Relaxed structures: Li2TaNbO6

The Li and Nb atoms of Li2TaNbO6 were arranged in different patterns on the sites that they share. All patterns used one cell of 20 atoms with 6 of these sites, and the atoms and the lattice relaxed.

Li2TaNbO6 (R3), R3 order with 100% unlike pairs, relaxed in PBEsol (VASP):
{"group": "R3", "cell": {"a": 5.138, "c": 13.793}, "sites": [["Li", "3a", 0, 0, 0.2787], ["Li", "3a", 0, 0, 0.782], ["Nb", "3a", 0, 0, 0.9975], ["O", "9b", 0.0474, 0.7026, 0.5647], ["O", "9b", 0.048, 0.3436, 0.0648], ["Ta", "3a", 0, 0, 0.4969]]}

Li2TaNbO6 (R3), R3 order with 77% unlike pairs, relaxed in PBEsol (VASP):
{"group": "R3", "cell": {"a": 5.141, "c": 27.992}, "sites": [["Li", "3a", 0, 0, 0.3973], ["Li", "3a", 0, 0, 0.5097], ["Li", "3a", 0, 0, 0.638], ["Li", "3a", 0, 0, 0.8835], ["Nb", "3a", 0, 0, 0.1495], ["Nb", "3a", 0, 0, 0.9965], ["O", "9b", 0.0043, 0.7177, 0.1974], ["O", "9b", 0.0053, 0.3459, 0.4461], ["O", "9b", 0.0101, 0.6326, 0.3647], ["O", "9b", 0.0126, 0.3752, 0.6167], ["Ta", "3a", 0, 0, 0.2505], ["Ta", "3a", 0, 0, 0.7438]]}

Li2TaNbO6 (R3), R3 order with 54% unlike pairs, relaxed in PBEsol (VASP):
{"group": "R3", "cell": {"a": 5.315, "c": 14.721}, "sites": [["Li", "3a", 0, 0, 0.0583], ["Li", "3a", 0, 0, 0.7179], ["Nb", "3a", 0, 0, 0.2954], ["O", "9b", 0.0555, 0.388, 0.0633], ["O", "9b", 0.0624, 0.7263, 0.2311], ["Ta", "3a", 0, 0, 0.4891]]}

Li2TaNbO6 (R3), R3 order with 23% unlike pairs, unstable to distortion according to a learned potential, relaxed in PBEsol (VASP):
{"group": "R3", "cell": {"a": 5.232, "c": 29.455}, "sites": [["Li", "3a", 0, 0, 0.0123], ["Li", "3a", 0, 0, 0.3582], ["Li", "3a", 0, 0, 0.6334], ["Li", "3a", 0, 0, 0.9231], ["Nb", "3a", 0, 0, 0.1411], ["Nb", "3a", 0, 0, 0.4985], ["O", "9b", 0.0029, 0.3215, 0.4538], ["O", "9b", 0.0111, 0.6959, 0.7053], ["O", "9b", 0.0235, 0.3446, 0.9451], ["O", "9b", 0.0244, 0.6116, 0.8596], ["Ta", "3a", 0, 0, 0.2519], ["Ta", "3a", 0, 0, 0.7336]]}
